Relaxed structures: NbRu2Al

Films of NbRu2Al with (110) faces were cut to different thicknesses. Each has the bulk's composition, and bare surfaces. The in-plane lattice was held at the bulk's, and all atoms relaxed.

The (110) surface of NbRu2Al (P4/mmm), 4.4 Å film, relaxed in PBE (VASP):
8
Lattice="6.0989 0 0 0 4.4043 0 0 0 15.202" pbc="T T F"
Al 3.049 2.202 6.441
Nb 0 2.202 6.465
Ru 1.511 0 6.658
Ru 4.588 0 6.658
Ru 1.511 2.202 8.544
Ru 4.588 2.202 8.544
Nb 0 0 8.737
Al 3.049 0 8.761

The (110) surface of NbRu2Al (P4/mmm), 6.6 Å film, relaxed in PBE (VASP):
12
Lattice="6.0989 0 0 0 4.4043 0 0 0 17.404" pbc="T T F"
Al 3.049 2.202 6.411
Nb 0 2.202 6.473
Ru 1.583 0 6.639
Ru 4.516 0 6.639
Nb 0 0 8.702
Al 3.049 0 8.702
Ru 1.525 2.202 8.702
Ru 4.574 2.202 8.702
Ru 1.583 0 10.765
Ru 4.516 0 10.765
Nb 0 2.202 10.931
Al 3.049 2.202 10.993

The (110) surface of NbRu2Al (P4/mmm), 8.8 Å film, relaxed in PBE (VASP):
16
Lattice="6.0989 0 0 0 4.4043 0 0 0 19.606" pbc="T T F"
Nb 0 2.202 6.433
Al 3.049 2.202 6.434
Ru 1.573 0 6.659
Ru 4.526 0 6.659
Nb 0 0 8.659
Al 3.049 0 8.747
Ru 1.543 2.202 8.694
Ru 4.556 2.202 8.694
Ru 1.543 0 10.912
Ru 4.556 0 10.912
Nb 0 2.202 10.947
Al 3.049 2.202 10.859
Ru 1.573 2.202 12.947
Ru 4.526 2.202 12.947
Nb 0 0 13.173
Al 3.049 0 13.172
